HfW2TiO8 (Immm)

The starting structure is that of TiO2 (P4_2/mnm), with 1/2 of the Ti replaced by W and 1/4 of the Ti replaced by Hf in one ordered arrangement.

The geometry is from r2SCAN (VASP, 520 eV cutoff) under symmetry constraints. Single-point runs followed with the hybrid HSE06 (VASP). Values from the machine-learned potential PET-OMat-S follow a separate relaxation.

Computing times, on virtual CPUs of a shared Intel Xeon server
Method | k-points | One run
r2SCAN (VASP) | 7×7×7 | not given
HSE06 (VASP) | 6×6×6 | not given
PET-OMat-S | n/a | under 1 s on 1 CPU
PBEsol+DMFT (w2dynamics) | 8×8×8 | 9.2 min on 8 CPUs
One run is the wall time to compute the 12-atom cell from scratch, at fixed geometry with those k-points, plus any analysis of its bands, orbitals and charges, which differs between methods. HSE06 (VASP) takes its exact exchange from every second k-point along each axis. DMFT's k-points and times are for primitive cells, which can have fewer atoms, and one run covers its bands and all the iterations of its loop.

HSE06 tends to make a metal's bands too wide and its moments too large, so a GGA is often nearer to measurement. The density of states is a broadened average over interpolated bands, and can be 20% or more from the value at the Fermi level itself.

{"space_group": "Immm (No. 71)", "abc_angstrom": [5.891, 6.661, 6.912], "angles": [90, 90, 90], "sites": [["O", "8n", 0.259, 0.2945, 0], ["O", "4j", 0.5, 0, 0.1925], ["O", "4i", 0, 0, 0.2209], ["Ti", "2c", 0, 0, 0.5], ["Hf", "2d", 0, 0.5, 0], ["W", "4e", 0.2208, 0, 0]]}

Property | Method and value
Formation energy (eV/atom) | r2SCAN gives −2.776
Volume per atom (Å³) | r2SCAN gives 11.30, PET-OMat-S gives 12.06
Density of states within 0.4 eV of E_F (states/eV per atom) | r2SCAN gives 0.32, HSE06 gives 0.16

It has no band gap in r2SCAN, and the states at the Fermi level are mainly W d and Ti d. It has none in HSE06 either. Dynamical mean-field theory (PBEsol+DMFT in w2dynamics; U = 4.6 eV and J = 0.57 eV on Ti d; a static U of 8 eV on O p) describes the paramagnet at 600 K. Such results depend on U and J, and some true Mott insulators stay metals. The paramagnet is a Fermi liquid. It has a mass enhancement of 1.0 and no large unscreened d moment.

At 0 K, PET-OMat-S finds it unstable, with imaginary vibration at the zone centre (down to 349i cm⁻¹).